LaRuIrAsP (C2221)

LaRuIrAsP was built from LaRuIrAs2 (I-4m2) by replacing 50% of the As by P in an ordered pattern.

The geometry is from r2SCAN (our DFT code, 500 eV cutoff) under symmetry constraints. Values from the hybrid HSE06 (our DFT code) and PBEsol (VASP) follow a separate relaxation.

Computing times, on virtual CPUs of a shared AMD EPYC server
Method | k-points | One run
r2SCAN (our DFT code) | 6×6×6 | 1.8 min on 1 CPU
r2SCAN (VASP) | 6×6×6 | not given
PBEsol (VASP) | 6×6×6 | not given
OFR2 (VASP) | 6×6×6 | not given
r2SCAN+SOC (our DFT code) | 6×6×6 | 2.5 min on 2 CPUs
HISS (our DFT code) | 6×6×6 | 1.8 min on 8 CPUs
HSE06 (our DFT code) | 6×6×6 | 83 s on 8 CPUs
One run is the wall time to compute the 10-atom cell from scratch, at fixed geometry with those k-points, plus any analysis of its bands, orbitals and charges, which differs between methods.

A machine-learned potential finds that this structure, once disturbed, distorts and gains at least 6 meV per atom. The formation energy's elemental references include orthorhombic P. HSE06 tends to make a metal's bands too wide and its moments too large, so a GGA is often nearer to measurement. The density of states is a broadened average over interpolated bands, and can be 20% or more from the value at the Fermi level itself.

Property | Method and value
Formation energy (eV/atom) | r2SCAN gives −0.995, HSE06 gives −1.081, PBEsol gives −0.910
Volume per atom (Å³) | r2SCAN gives 18.73, HSE06 gives 18.37, PBEsol gives 18.10
Density of states within 0.4 eV of E_F (states/eV per atom) | r2SCAN gives 0.46, HSE06 gives 0.33, PBEsol gives 0.53

It has no band gap in r2SCAN. It has none in HISS or HSE06 either.

At 0 K, the machine-learned potential MACE-MPA-0 finds no imaginary vibration in a supercell of 80 atoms.

The crystal is orthorhombic (C2221). Its primitive cell in JSON:
{"lattice_angstrom": [[-4.0335, 4.0335, 0.0], [-4.0393, -4.0393, 0.0], [2.0196, 2.0196, 5.7485]], "species": ["As", "As", "P", "P", "Ru", "Ru", "La", "La", "Ir", "Ir"], "fractional": [[0.0, 0.3704, 0.7409], [0.5, 0.1296, 0.2591], [0.5, 0.8505, 0.701], [0.0, 0.6495, 0.299], [0.75, 0.9981, 0.5], [0.25, 0.5019, 0.5], [0.0, 0.9978, 0.9957], [0.5, 0.5022, 0.0043], [0.75, 0.5028, 0.5], [0.25, 0.9972, 0.5]]}